Relaxed structures: NbSiC2

One point defect at a time was put into NbSiC2: Si vacancy; H interstitial. The perfect cell has 32 atoms. Its lattice was held, and the atoms relaxed.

A neutral Si vacancy in NbSiC2 (P63mc), 32-atom cell, relaxed in PBE (VASP):
{"group": "P3m1", "cell": {"a": 6.413, "c": 11.14}, "sites": [["C", "1a", 0, 0, 0.5091], ["C", "1a", 0, 0, 0.9877], ["C", "1b", "1/3", "2/3", 0.2577], ["C", "1c", "2/3", "1/3", 0.763], ["C", "3d", 0.002, 0.501, 0.9868], ["C", "3d", 0.1667, 0.3334, 0.7626], ["C", "3d", 0.362, 0.181, 0.2504], ["C", "3d", 0.5024, 0.0048, 0.482], ["Nb", "1b", "1/3", "2/3", 0.064], ["Nb", "1c", "2/3", "1/3", 0.5654], ["Nb", "3d", 0.1689, 0.3378, 0.5663], ["Nb", "3d", 0.3344, 0.1672, 0.0722], ["Si", "1a", 0, 0, 0.8146], ["Si", "3d", 0.0005, 0.5003, 0.8124], ["Si", "3d", 0.5008, 0.0016, 0.3073]]}

A neutral H interstitial in NbSiC2 (P63mc), 32-atom cell, relaxed in PBE (VASP):
{"group": "P3m1", "cell": {"a": 6.413, "c": 11.14}, "sites": [["C", "1a", 0, 0, 0.2624], ["C", "1b", "1/3", "2/3", 0.7644], ["C", "1c", "2/3", "1/3", 0.4842], ["C", "1c", "2/3", "1/3", 0.9871], ["C", "3d", 0.1666, 0.3332, 0.9875], ["C", "3d", 0.1695, 0.3391, 0.4844], ["C", "3d", 0.3355, 0.1678, 0.764], ["C", "3d", 0.5002, 0.0004, 0.2616], ["H", "1a", 0, 0, 0.6274], ["Nb", "1a", 0, 0, 0.0676], ["Nb", "1b", "1/3", "2/3", 0.5685], ["Nb", "3d", 0.3288, 0.1644, 0.5675], ["Nb", "3d", 0.5002, 0.0004, 0.0673], ["Si", "1c", "2/3", "1/3", 0.3127], ["Si", "1c", "2/3", "1/3", 0.8133], ["Si", "3d", 0.167, 0.3339, 0.8127], ["Si", "3d", 0.1671, 0.3342, 0.311]]}
